WPd9Au2 (I4/mmm)

This crystal was built from CrPd9Au2 (P4/mmm) by rearranging the Cr and Au atoms into a pattern of space group I4/mmm, then replacing Cr by W.

Structure relaxed by r2SCAN in the program VASP. Also run on that structure: TM (VASP). Relaxed separately: PBEsol (VASP) and the machine-learned potential MACE-MPA-0.

Computing times, on virtual CPUs of a shared AMD EPYC server
Method | k-points | One run
r2SCAN (VASP) | 5×5×5 | 2.8 min on 16 CPUs
PBEsol (VASP) | 5×5×5 | 2.6 min on 8 CPUs
TM (VASP) | 5×5×5 | 4.1 min on 8 CPUs
TPSS (VASP) | 5×5×5 | 4.8 min on 8 CPUs
MACE-MPA-0 | n/a | under 1 s on 1 CPU
One run is the wall time to compute the 24-atom cell from scratch, at fixed geometry with those k-points, plus any analysis of its bands, orbitals and charges, which differs between methods.

TM is Tao and Mo's meta-GGA, which comes from an expansion of the density matrix. The density of states is a broadened average over interpolated bands, and can be 20% or more from the value at the Fermi level itself.

Method | Formation energy (eV/atom) | Volume per atom (Å³) | Bulk modulus (GPa) | Density of states within 0.4 eV of E_F (states/eV per atom)
r2SCAN | −0.086 | 15.39 | n/a | 0.83
PBEsol | −0.099 | 14.95 | n/a | 0.91
MACE-MPA-0 | −0.096 | 15.79 | 168 | n/a
TM | n/a | n/a | n/a | 0.90

It has no band gap in r2SCAN, and the states at the Fermi level are mainly Pd d.

At 0 K, MACE-MPA-0 finds no imaginary vibration at the zone centre.

data_WPd9Au2
_symmetry_space_group_name_H-M 'I4/mmm'
_symmetry_Int_Tables_number 139
_cell_length_a 5.64
_cell_length_b 5.64
_cell_length_c 23.227
_cell_angle_alpha 90
_cell_angle_beta 90
_cell_angle_gamma 90
loop_
_atom_site_label
_atom_site_fract_x
_atom_site_fract_y
_atom_site_fract_z
W1 0 0 0.0853
Au1 0 0 0.4182
Pd1 0 0.5 0.0811
Pd2 0.2434 0.2434 0.163
Pd3 0 0.5 0.25
Pd4 0.2384 0.2384 0
Au2 0 0 0.2515